Relaxed structures: MgIn2Ga

In MgIn2Ga, every In atom was replaced by Al, Ti or Cu. Each began in the structure of MgIn2Ga, and the atoms and the lattice relaxed within its symmetry.

MgIn2Ga (I-4m2), relaxed in LDA (CP2K):
{"group": "I-4m2", "cell": {"a": 4.381, "c": 9.055}, "sites": [["Ga", "2a", 0, 0, 0], ["In", "2b", 0, 0, 0.5], ["In", "2c", 0, 0.5, 0.25], ["Mg", "2d", 0, 0.5, 0.75]]}

MgAl2Ga (I-4m2), relaxed in PBEsol (VASP):
{"group": "I-4m2", "cell": {"a": 4.113, "c": 8.242}, "sites": [["Al", "2b", 0, 0, 0.5], ["Al", "2c", 0, 0.5, 0.25], ["Ga", "2a", 0, 0, 0], ["Mg", "2d", 0, 0.5, 0.75]]}

MgAl2Ga (I-4m2), relaxed in LDA (CP2K):
{"group": "I-4m2", "cell": {"a": 4.105, "c": 8.156}, "sites": [["Al", "2b", 0, 0, 0.5], ["Al", "2c", 0, 0.5, 0.25], ["Ga", "2a", 0, 0, 0], ["Mg", "2d", 0, 0.5, 0.75]]}

MgTi2Ga (I-4m2), relaxed in PBEsol (VASP):
{"group": "I-4m2", "cell": {"a": 3.918, "c": 8.672}, "sites": [["Ga", "2a", 0, 0, 0], ["Mg", "2d", 0, 0.5, 0.75], ["Ti", "2b", 0, 0, 0.5], ["Ti", "2c", 0, 0.5, 0.25]]}

MgTi2Ga (I-4m2), relaxed in LDA (CP2K):
{"group": "I-4m2", "cell": {"a": 3.887, "c": 8.583}, "sites": [["Ga", "2a", 0, 0, 0], ["Mg", "2d", 0, 0.5, 0.75], ["Ti", "2b", 0, 0, 0.5], ["Ti", "2c", 0, 0.5, 0.25]]}

MgCu2Ga (I-4m2), relaxed in PBEsol (VASP):
{"group": "I-4m2", "cell": {"a": 3.763, "c": 7.831}, "sites": [["Cu", "2b", 0, 0, 0.5], ["Cu", "2c", 0, 0.5, 0.25], ["Ga", "2a", 0, 0, 0], ["Mg", "2d", 0, 0.5, 0.75]]}

MgCu2Ga (I-4m2), relaxed in LDA (CP2K):
{"group": "I-4m2", "cell": {"a": 3.731, "c": 7.774}, "sites": [["Cu", "2b", 0, 0, 0.5], ["Cu", "2c", 0, 0.5, 0.25], ["Ga", "2a", 0, 0, 0], ["Mg", "2d", 0, 0.5, 0.75]]}

MgAl2Ga (I-4m2), held on the lattice of MgIn2Ga, relaxed in r2SCAN (VASP):
{"group": "I-4m2", "cell": {"a": 4.419, "c": 9.124}, "sites": [["Al", "2b", 0, 0, 0.5], ["Al", "2c", 0, 0.5, 0.25], ["Ga", "2a", 0, 0, 0], ["Mg", "2d", 0, 0.5, 0.75]]}

MgAl2Ga (I-4m2), held on the lattice of MgIn2Ga, relaxed in PBEsol (VASP):
{"group": "I-4m2", "cell": {"a": 4.399, "c": 9.091}, "sites": [["Al", "2b", 0, 0, 0.5], ["Al", "2c", 0, 0.5, 0.25], ["Ga", "2a", 0, 0, 0], ["Mg", "2d", 0, 0.5, 0.75]]}

MgAl2Ga (I-4m2), held on the lattice of MgIn2Ga, relaxed in LDA (CP2K):
{"group": "I-4m2", "cell": {"a": 4.381, "c": 9.055}, "sites": [["Al", "2b", 0, 0, 0.5], ["Al", "2c", 0, 0.5, 0.25], ["Ga", "2a", 0, 0, 0], ["Mg", "2d", 0, 0.5, 0.75]]}
